Relaxed structures: PdTeSe

One point defect at a time was put into PdTeSe: Pd-on-Se antisite; Pd vacancy; Te vacancy. The perfect cell has 27 atoms. Its lattice was held, and the atoms relaxed.

PdTeSe (P3m1), relaxed in LDA (VASP):
{"group": "P3m1", "cell": {"a": 3.876, "c": 4.846}, "sites": [["Pd", "1c", "2/3", "1/3", 0.9889], ["Se", "1b", "1/3", "2/3", 0.7337], ["Te", "1a", 0, 0, 0.2774]]}

PdTeSe (P3m1), relaxed in PBE (CP2K):
{"group": "P3m1", "cell": {"a": 3.967, "c": 5.086}, "sites": [["Pd", "1c", "2/3", "1/3", 0.9877], ["Se", "1b", "1/3", "2/3", 0.7397], ["Te", "1a", 0, 0, 0.2727]]}

A neutral Pd-on-Se antisite in PdTeSe (P3m1), 27-atom cell, relaxed in LDA (VASP):
{"group": "R3m", "cell": {"a": 11.627, "c": 14.538}, "sites": [["Pd", "3a", 0, 0, 0.8867], ["Pd", "9b", 0.1063, 0.5531, 0.4493], ["Pd", "9b", 0.1102, 0.2203, 0.1125], ["Pd", "9b", 0.1111, 0.2222, 0.4501], ["Se", "3a", 0, 0, 0.1956], ["Se", "3a", 0, 0, 0.5366], ["Se", "18c", 0.0033, 0.3343, 0.8651], ["Te", "9b", 0.2048, 0.1024, 0.0049], ["Te", "9b", 0.2159, 0.1079, 0.6937], ["Te", "9b", 0.2219, 0.4438, 0.0196]]}

A neutral Pd-on-Se antisite in PdTeSe (P3m1), 27-atom cell, relaxed in PBE (CP2K):
{"group": "R3m", "cell": {"a": 11.901, "c": 15.257}, "sites": [["Pd", "3a", 0, 0, 0.8892], ["Pd", "9b", 0.1065, 0.5533, 0.4511], ["Pd", "9b", 0.1098, 0.2197, 0.1112], ["Pd", "9b", 0.1109, 0.5554, 0.1176], ["Se", "3a", 0, 0, 0.1924], ["Se", "3a", 0, 0, 0.5349], ["Se", "18c", 0.0042, 0.3353, 0.8627], ["Te", "9b", 0.2046, 0.1023, 0.0051], ["Te", "9b", 0.2153, 0.1076, 0.6962], ["Te", "9b", 0.2219, 0.1109, 0.3547]]}

A neutral Pd vacancy in PdTeSe (P3m1), 27-atom cell, relaxed in LDA (VASP):
{"group": "R3m", "cell": {"a": 11.627, "c": 14.538}, "sites": [["Pd", "3a", 0, 0, 0.2253], ["Pd", "3a", 0, 0, 0.5566], ["Pd", "18c", 0.0002, 0.3322, 0.5586], ["Se", "9b", 0.2065, 0.413, 0.6561], ["Se", "9b", 0.2208, 0.1104, 0.3126], ["Se", "9b", 0.2216, 0.4433, 0.307], ["Te", "9b", 0.1051, 0.5526, 0.46], ["Te", "9b", 0.1104, 0.2208, 0.4588], ["Te", "9b", 0.1105, 0.5553, 0.7968]]}

A neutral Pd vacancy in PdTeSe (P3m1), 27-atom cell, relaxed in PBE (CP2K):
{"group": "R3m", "cell": {"a": 11.901, "c": 15.257}, "sites": [["Pd", "3a", 0, 0, 0.2269], ["Pd", "3a", 0, 0, 0.5553], ["Pd", "18c", 0.0002, 0.3319, 0.5591], ["Se", "9b", 0.2048, 0.4096, 0.6571], ["Se", "9b", 0.2206, 0.1103, 0.312], ["Se", "9b", 0.2217, 0.4433, 0.3038], ["Te", "9b", 0.1008, 0.5504, 0.4592], ["Te", "9b", 0.1105, 0.2209, 0.459], ["Te", "9b", 0.1107, 0.5553, 0.7992]]}

A neutral Te vacancy in PdTeSe (P3m1), 27-atom cell, relaxed in LDA (VASP):
{"group": "R3m", "cell": {"a": 11.627, "c": 14.538}, "sites": [["Pd", "9b", 0.2196, 0.1098, 0.3408], ["Pd", "9b", 0.2215, 0.4429, 0.3376], ["Pd", "9b", 0.2221, 0.4443, 0.668], ["Se", "9b", 0.1085, 0.217, 0.42], ["Se", "9b", 0.1091, 0.5545, 0.4216], ["Se", "9b", 0.1092, 0.2183, 0.0871], ["Te", "3a", 0, 0, 0.5751], ["Te", "3a", 0, 0, 0.9061], ["Te", "18c", 0.0077, 0.3399, 0.9088]]}

A neutral Te vacancy in PdTeSe (P3m1), 27-atom cell, relaxed in PBE (CP2K):
{"group": "R3m", "cell": {"a": 11.901, "c": 15.257}, "sites": [["Pd", "9b", 0.2203, 0.1102, 0.3412], ["Pd", "9b", 0.2215, 0.443, 0.3379], ["Pd", "9b", 0.2219, 0.111, 0.0024], ["Se", "9b", 0.1086, 0.2171, 0.4181], ["Se", "9b", 0.1094, 0.2189, 0.0846], ["Se", "9b", 0.11, 0.555, 0.4197], ["Te", "3a", 0, 0, 0.5763], ["Te", "3a", 0, 0, 0.9071], ["Te", "18c", 0.0066, 0.3389, 0.9107]]}
